Relaxed structures: InPb2NbO6

In InPb2NbO6, every Pb atom was replaced by Ge, Sr, Sn or Ba. Each began in the structure of InPb2NbO6, and the atoms and the lattice relaxed within its symmetry.

InPb2NbO6 (P4/mmm), unstable to distortion according to a learned potential, relaxed in PBEsol (VASP):
{"group": "P4/mmm", "cell": {"a": 4.084, "c": 8.232}, "sites": [["In", "1b", 0, 0, 0.5], ["Nb", "1a", 0, 0, 0], ["O", "2e", 0, 0.5, 0.5], ["O", "2f", 0, 0.5, 0], ["O", "2g", 0, 0, 0.2349], ["Pb", "2h", 0.5, 0.5, 0.2768]]}

InSr2NbO6 (P4/mmm), unstable to distortion according to a learned potential, relaxed in PBEsol (VASP):
{"group": "P4/mmm", "cell": {"a": 4.073, "c": 8.237}, "sites": [["In", "1b", 0, 0, 0.5], ["Nb", "1a", 0, 0, 0], ["O", "2e", 0, 0.5, 0.5], ["O", "2f", 0, 0.5, 0], ["O", "2g", 0, 0, 0.233], ["Sr", "2h", 0.5, 0.5, 0.2765]]}

InBa2NbO6 (P4/mmm), unstable to distortion according to a learned potential, relaxed in PBEsol (VASP):
{"group": "P4/mmm", "cell": {"a": 4.122, "c": 8.384}, "sites": [["Ba", "2h", 0.5, 0.5, 0.2683], ["In", "1b", 0, 0, 0.5], ["Nb", "1a", 0, 0, 0], ["O", "2e", 0, 0.5, 0.5], ["O", "2f", 0, 0.5, 0], ["O", "2g", 0, 0, 0.2296]]}

InSn2NbO6 (P4/mmm), held on the lattice of InPb2NbO6, relaxed in PBEsol (VASP):
{"group": "P4/mmm", "cell": {"a": 4.084, "c": 8.232}, "sites": [["In", "1b", 0, 0, 0.5], ["Nb", "1a", 0, 0, 0], ["O", "2e", 0, 0.5, 0.5], ["O", "2f", 0, 0.5, 0], ["O", "2g", 0, 0, 0.236], ["Sn", "2h", 0.5, 0.5, 0.2805]]}
